Relaxed structures: SnGe7

The amount of As in SnGe7 was varied, by putting it in place of one Ge atom (site 2 of 5) in cells of 32, 16 and 8 atoms. In each cell the atoms and the lattice relaxed.

As substituting for Ge (site 2 of 5) in SnGe7 (Amm2), 3.57% As, relaxed in r2SCAN (our DFT code):
{"group": "Imm2", "cell": {"a": 8.215, "b": 16.447, "c": 11.649}, "sites": [["As", "2a", 0, 0, 0.5007], ["Ge", "2b", 0, 0.5, 0.5001], ["Ge", "4c", 0.2405, 0.5, 0.6286], ["Ge", "4c", 0.2456, 0, 0.6321], ["Ge", "4d", 0, 0.1248, 0.8659], ["Ge", "4d", 0, 0.1276, 0.3734], ["Ge", "4d", 0, 0.2506, 0.5018], ["Ge", "4d", 0, 0.3742, 0.8654], ["Ge", "4d", 0, 0.3752, 0.3754], ["Ge", "8e", 0.2414, 0.2502, 0.6295], ["Ge", "8e", 0.2482, 0.3755, 0.7491], ["Ge", "8e", 0.2491, 0.1259, 0.7505], ["Sn", "2a", 0, 0, 0.0001], ["Sn", "2b", 0, 0.5, 0.9973], ["Sn", "4d", 0, 0.2497, 0.0002]]}

As substituting for Ge (site 2 of 5) in SnGe7 (Amm2), 3.57% As, relaxed in PBE (our DFT code):
{"group": "Imm2", "cell": {"a": 8.338, "b": 16.698, "c": 11.813}, "sites": [["As", "2a", 0, 0, 0.4992], ["Ge", "2b", 0, 0.5, 0.4999], ["Ge", "4c", 0.2406, 0.5, 0.3715], ["Ge", "4c", 0.2453, 0, 0.3683], ["Ge", "4d", 0, 0.1248, 0.1338], ["Ge", "4d", 0, 0.1273, 0.626], ["Ge", "4d", 0, 0.2509, 0.4981], ["Ge", "4d", 0, 0.3741, 0.1345], ["Ge", "4d", 0, 0.3754, 0.625], ["Ge", "8e", 0.2417, 0.2504, 0.3705], ["Ge", "8e", 0.2483, 0.3757, 0.2507], ["Ge", "8e", 0.2488, 0.126, 0.2497], ["Sn", "2a", 0, 0, 0.9999], ["Sn", "2b", 0, 0.5, 0.0031], ["Sn", "4d", 0, 0.2497, 0.9998]]}

As substituting for Ge (site 2 of 5) in SnGe7 (Amm2), 7.14% As, relaxed in r2SCAN (our DFT code):
16
Lattice="8.2616 0 0 4.1308 -4.0996 -5.8461 -4.1308 4.0996 -5.8461" pbc="T T T"
Ge 2.119 0 -7.33
Ge 6.143 0 -7.33
As 0 0 -5.859
Ge 4.131 0 -5.829
Ge 4.131 -1.979 -4.334
Ge 8.262 -1.99 -4.302
Ge 0 1.99 -4.302
Ge 4.131 1.979 -4.334
Ge 2.073 -2.035 -2.927
Ge 6.188 -2.035 -2.927
Ge 2.073 2.035 -2.927
Ge 6.188 2.035 -2.927
Ge 2.064 0 -1.562
Ge 6.198 0 -1.562
Sn 0 0 -0.004
Sn 4.131 0 -0.006

As substituting for Ge (site 2 of 5) in SnGe7 (Amm2), 7.14% As, relaxed in PBE (our DFT code):
16
Lattice="8.3831 0 0 4.1916 -4.1638 -5.929 -4.1916 4.1638 -5.929" pbc="T T T"
Ge 2.145 0 -7.431
Ge 6.238 0 -7.431
As 0 0 -5.938
Ge 4.192 0 -5.908
Ge 4.192 -2.011 -4.398
Ge 8.383 -2.024 -4.365
Ge 0 2.024 -4.365
Ge 4.192 2.011 -4.398
Ge 2.107 -2.066 -2.968
Ge 6.276 -2.066 -2.968
Ge 2.107 2.066 -2.968
Ge 6.276 2.066 -2.968
Ge 2.092 0 -1.584
Ge 6.291 0 -1.584
Sn 0 0 -0.004
Sn 4.192 0 -0.011

As substituting for Ge (site 2 of 5) in SnGe7 (Amm2), 14.3% As, relaxed in r2SCAN (our DFT code):
8
Lattice="4.1698 0 0 0 4.1002 5.8819 0 -4.1002 5.8819" pbc="T T T"
Ge 2.085 0 4.371
As 0 0 5.875
Ge 0 -1.99 7.434
Ge 0 1.99 7.434
Ge 2.085 -2.025 8.816
Ge 2.085 2.025 8.816
Ge 2.085 0 10.201
Sn 0 0 11.754

As substituting for Ge (site 2 of 5) in SnGe7 (Amm2), 14.3% As, relaxed in PBE (our DFT code):
8
Lattice="4.2325 0 0 0 4.1691 5.958 0 -4.1691 5.958" pbc="T T T"
Ge 2.116 0 4.435
As 0 0 5.959
Ge 0 -2.027 7.526
Ge 0 2.027 7.526
Ge 2.116 -2.057 8.929
Ge 2.116 2.057 8.929
Ge 2.116 0 10.331
Sn 0 0 11.901

As substituting for Ge (site 2 of 5) in SnGe7 (Amm2), 14.3% As, relaxed in PBEsol (GPAW):
8
Lattice="4.1708 0 0 0 4.0933 5.8628 0 -4.0933 5.8628" pbc="T T T"
Ge 2.085 0 4.356
As 0 0 5.848
Ge 0 -1.987 7.411
Ge 0 1.987 7.411
Ge 2.085 -2.022 8.785
Ge 2.085 2.022 8.785
Ge 2.085 0 10.176
Sn 0 0 11.719
